Relaxed structures: V6GaGe

Biaxial strain was applied to V6GaGe in the (001) plane. Positive strain is tensile. Indices refer to the conventional cell of the ordered crystal (Pm-3). The atoms and the rest of the lattice relaxed, so that the only stress is the imposed one.

V6GaGe (Pm-3), -1% biaxial strain in the (001) plane, spin-polarized, relaxed in PBEsol (GPAW):
{"group": "Pmmm", "cell": {"a": 4.683, "b": 4.683, "c": 4.799}, "sites": [["Ga", "1h", 0.5, 0.5, 0.5], ["Ge", "1a", 0, 0, 0], ["V", "2k", 0.2542, 0.5, 0], ["V", "2n", 0, 0.2402, 0.5], ["V", "2s", 0.5, 0, 0.2467]]}

V6GaGe (Pm-3), +1% biaxial strain in the (001) plane, spin-polarized, relaxed in PBEsol (GPAW):
{"group": "Pmmm", "cell": {"a": 4.665, "b": 4.777, "c": 4.777}, "sites": [["Ga", "1h", 0.5, 0.5, 0.5], ["Ge", "1a", 0, 0, 0], ["V", "2k", 0.2466, 0.5, 0], ["V", "2n", 0, 0.2408, 0.5], ["V", "2s", 0.5, 0, 0.2544]]}

V6GaGe (Pm-3), +2% biaxial strain in the (001) plane, spin-polarized, relaxed in PBEsol (GPAW):
{"group": "Pmmm", "cell": {"a": 4.625, "b": 4.824, "c": 4.824}, "sites": [["Ga", "1h", 0.5, 0.5, 0.5], ["Ge", "1a", 0, 0, 0], ["V", "2k", 0.2467, 0.5, 0], ["V", "2n", 0, 0.239, 0.5], ["V", "2s", 0.5, 0, 0.2577]]}

V6GaGe (Pm-3), +2% biaxial strain in the (001) plane, other dimensions held, spin-polarized, relaxed in PBEsol (GPAW):
{"group": "Pmmm", "cell": {"a": 4.73, "b": 4.824, "c": 4.824}, "sites": [["Ga", "1h", 0.5, 0.5, 0.5], ["Ge", "1a", 0, 0, 0], ["V", "2k", 0.2466, 0.5, 0], ["V", "2n", 0, 0.241, 0.5], ["V", "2s", 0.5, 0, 0.2538]]}
